HfZr3Ta2W2Si4 (Pm)

This crystal was built from HfWSi (Pnma) by making a 2 + 2 superlattice of W and Ta (100) planes, then replacing 75% of the Hf by Zr in an ordered pattern.

The geometry is from r2SCAN (VASP, 450 eV cutoff) under symmetry constraints. Values from the machine-learned potential MACE-MPA-0 follow a separate relaxation.

Computing times, on virtual CPUs of a shared Intel Xeon server
Method | k-points | One run
r2SCAN (VASP) | 8×4×4 | not given
r2SCAN (GPAW) | 8×4×4 | 6.2 min on 8 CPUs
TM (VASP) | 8×4×4 | not given
MACE-MPA-0 | n/a | under 1 s on 1 CPU
One run is the wall time to compute the 12-atom cell from scratch, at fixed geometry with those k-points, plus any analysis of its bands, orbitals and charges, which differs between methods.

The density of states is a broadened average over interpolated bands, and can be 20% or more from the value at the Fermi level itself.

Property | Method and value
Formation energy (eV/atom) | r2SCAN gives −0.759, MACE-MPA-0 gives −0.693
Volume per atom (Å³) | r2SCAN gives 17.25, MACE-MPA-0 gives 17.26
Bulk modulus (GPa) | MACE-MPA-0 gives 193
Density of states within 0.4 eV of E_F (states/eV per atom) | r2SCAN gives 0.27

It has no band gap in r2SCAN.

At 0 K, MACE-MPA-0 finds no imaginary vibration in a supercell of 48 atoms.

The crystal is monoclinic (Pm). Its primitive cell in POSCAR format:
HfZr3Ta2W2Si4
1.0
-3.5625 0 0
0 0.0004 -6.969
0 -8.338 0.0005
Si Zr Hf Ta W
4 3 1 2 2
Direct
0.75 0.2439 0.6417
0.25 0.7558 0.3611
0.25 0.2582 0.1421
0.75 0.7432 0.8598
0.75 0.4609 0.3327
0.25 0.0391 0.8311
0.75 0.9564 0.1658
0.25 0.5441 0.6653
0.75 0.3722 0.9402
0.25 0.1279 0.4412
0.25 0.635 0.0588
0.75 0.8633 0.5602